Relaxed structures: Hf4ZrC4N

In Hf4ZrC4N, every N atom was replaced by O or P. Each began in the structure of Hf4ZrC4N, and the atoms and the lattice relaxed within its symmetry.

Hf4ZrC4N (R3m), relaxed in LAK (VASP):
{"group": "R3m", "cell": {"a": 3.296, "c": 40.302}, "sites": [["C", "3a", 0, 0, 0.1], ["C", "3a", 0, 0, 0.2987], ["C", "3a", 0, 0, 0.5006], ["C", "3a", 0, 0, 0.6995], ["Hf", "3a", 0, 0, 0.0008], ["Hf", "3a", 0, 0, 0.4], ["Hf", "3a", 0, 0, 0.6013], ["Hf", "3a", 0, 0, 0.7991], ["N", "3a", 0, 0, 0.9011], ["Zr", "3a", 0, 0, 0.1989]]}

Hf4ZrC4P (R3m), relaxed in LAK (VASP):
{"group": "R3m", "cell": {"a": 3.37, "c": 42.191}, "sites": [["C", "3a", 0, 0, 0.0982], ["C", "3a", 0, 0, 0.3041], ["C", "3a", 0, 0, 0.4952], ["C", "3a", 0, 0, 0.7013], ["Hf", "3a", 0, 0, 0.0047], ["Hf", "3a", 0, 0, 0.4], ["Hf", "3a", 0, 0, 0.6092], ["Hf", "3a", 0, 0, 0.7952], ["P", "3a", 0, 0, 0.9008], ["Zr", "3a", 0, 0, 0.1913]]}
